Relaxed structures: Mg3CdSn2O6

In Mg3CdSn2O6, one Sn atom in 4 (4-fold site) was replaced by Li or Cu. All runs used one cell of 24 atoms, in which the atoms and the lattice relaxed.

Mg3CdSn2O6 (Pm), relaxed in r2SCAN:
{"group": "Pm", "cell": {"a": 6.567, "b": 4.164, "c": 6.766, "beta": 112.96}, "sites": [["Cd", "1b", 0.2308, 0.5, 0.5407], ["Mg", "1a", 0.6068, 0, 0.6219], ["Mg", "1a", 0.9479, 0, 0.2553], ["Mg", "1b", 0.87, 0.5, 0.9123], ["O", "1a", 0.2657, 0, 0.4635], ["O", "1a", 0.7381, 0, 0.4039], ["O", "1a", 0.9, 0, 0.933], ["O", "1b", 0.1089, 0.5, 0.8008], ["O", "1b", 0.6099, 0.5, 0.6388], ["O", "1b", 0.8977, 0.5, 0.2219], ["Sn", "1a", 0.2169, 0, 0.9103], ["Sn", "1b", 0.6073, 0.5, 0.2976]]}

Mg3CdSn2O6 (Pm), relaxed in PBEsol:
{"group": "Pm", "cell": {"a": 6.583, "b": 4.189, "c": 6.71, "beta": 113.23}, "sites": [["Cd", "1b", 0.2329, 0.5, 0.5421], ["Mg", "1a", 0.6068, 0, 0.6217], ["Mg", "1a", 0.948, 0, 0.2574], ["Mg", "1b", 0.8716, 0.5, 0.912], ["O", "1a", 0.2663, 0, 0.4702], ["O", "1a", 0.7329, 0, 0.3987], ["O", "1a", 0.897, 0, 0.9313], ["O", "1b", 0.1117, 0.5, 0.8024], ["O", "1b", 0.6088, 0.5, 0.6357], ["O", "1b", 0.901, 0.5, 0.2243], ["Sn", "1a", 0.2177, 0, 0.9111], ["Sn", "1b", 0.6052, 0.5, 0.2932]]}

Li substituting for Sn (4-fold site) in Mg3CdSn2O6 (Pm), 1 in 4, relaxed in r2SCAN:
24
Lattice="4.6498 0 5.4008 1.8605 -4.2897 -6.1112 1.8605 4.2897 -6.1112" pbc="T T T"
O 4.32 -0.019 -9.02
O 2.877 -2.145 -7.594
O 7.808 0.02 -7.265
O 3.216 2.145 -7.086
Sn 3.477 -0.169 -6.916
Mg 7.45 0.08 -5.237
Sn 5.343 -2.145 -4.776
Li 5.683 2.145 -4.44
O 5.756 -0.131 -4.329
Cd 2.507 2.145 -3.25
Cd 2.351 -2.145 -2.958
O 2.459 0.019 -2.909
O 4.567 -2.145 -2.77
Mg 4.634 0.069 -2.758
Mg 4.634 4.221 -2.758
O 4.673 2.145 -2.745
Mg 5.802 -2.145 -1.228
O 5.947 -0.02 -1.154
Mg 5.954 2.145 -1.242
Sn 1.616 0.169 -0.805
O 5.549 -2.145 0.74
O 5.501 2.145 0.675
Mg 5.59 -0.08 0.874
O 3.896 0.131 1.782

Li substituting for Sn (4-fold site) in Mg3CdSn2O6 (Pm), 1 in 4, relaxed in PBEsol:
24
Lattice="4.5835 0 5.3293 1.9108 -4.3036 -6.0964 1.9108 4.3036 -6.0964" pbc="T T T"
O 4.395 -0.019 -9
O 2.929 -2.152 -7.592
O 7.852 0.02 -7.293
O 3.329 2.152 -7.003
Sn 3.546 -0.178 -6.887
Mg 7.474 0.079 -5.267
Sn 5.354 -2.152 -4.83
Li 5.668 2.152 -4.521
O 5.746 -0.118 -4.405
Cd 2.525 2.152 -3.217
Cd 2.353 -2.152 -2.916
O 2.484 0.019 -2.903
O 4.57 -2.152 -2.829
Mg 4.643 0.07 -2.814
O 4.696 2.152 -2.804
Mg 4.643 4.234 -2.814
Mg 5.798 -2.152 -1.272
Mg 5.971 2.152 -1.287
O 5.941 -0.02 -1.197
Sn 1.636 0.178 -0.79
O 5.47 2.152 0.623
O 5.516 -2.152 0.697
Mg 5.563 -0.079 0.83
O 3.835 0.118 1.692

Cu substituting for Sn (4-fold site) in Mg3CdSn2O6 (Pm), 1 in 4, spin-polarized, relaxed in r2SCAN:
24
Lattice="4.6444 0 5.5743 1.9479 -4.1525 -6.3894 1.9479 4.1525 -6.3894" pbc="T T T"
O 4.702 0 -10.067
Mg 6.637 -0.034 -9.405
O 3.013 -2.076 -7.778
O 7.978 0.004 -7.593
O 3.108 2.076 -7.622
Sn 3.51 -0.051 -7.056
Mg 7.633 0.034 -5.562
Sn 5.38 -2.076 -5.028
O 5.986 0.065 -4.476
Cu 5.966 2.076 -4.455
O 2.754 0 -3.677
Cd 2.422 2.076 -3.153
Cd 2.412 -2.076 -3.07
Mg 4.689 0.034 -3.015
O 4.705 -2.076 -2.893
O 4.735 2.076 -2.87
Mg 5.852 -2.076 -1.305
Mg 5.908 2.076 -1.289
O 6.03 -0.004 -1.203
Sn 1.562 0.051 -0.666
O 5.51 -2.076 0.679
O 5.453 2.076 0.679
Mg 5.685 -0.034 0.827
O 4.038 -0.065 1.913

Cu substituting for Sn (4-fold site) in Mg3CdSn2O6 (Pm), 1 in 4, spin-polarized, relaxed in PBEsol:
24
Lattice="4.6518 0 5.4866 1.9687 -4.1781 -6.3037 1.9687 4.1781 -6.3037" pbc="T T T"
O 4.729 0.002 -9.89
O 3.048 -2.089 -7.668
O 8.008 0.003 -7.519
O 3.192 2.089 -7.449
Sn 3.545 -0.06 -6.927
Mg 7.673 0.035 -5.486
Sn 5.42 -2.089 -5.006
O 5.965 0.079 -4.5
Cu 5.987 2.089 -4.44
O 2.76 -0.002 -3.586
Cd 2.456 2.089 -3.093
Cd 2.43 -2.089 -3
Mg 4.713 0.039 -2.995
Mg 4.713 4.139 -2.995
O 4.725 -2.089 -2.893
O 4.761 2.089 -2.863
Mg 5.887 -2.089 -1.31
Mg 5.958 2.089 -1.292
O 6.039 -0.003 -1.215
Sn 1.576 0.06 -0.624
O 5.559 -2.089 0.674
O 5.496 2.089 0.677
Mg 5.705 -0.035 0.818
O 3.997 -0.079 1.803
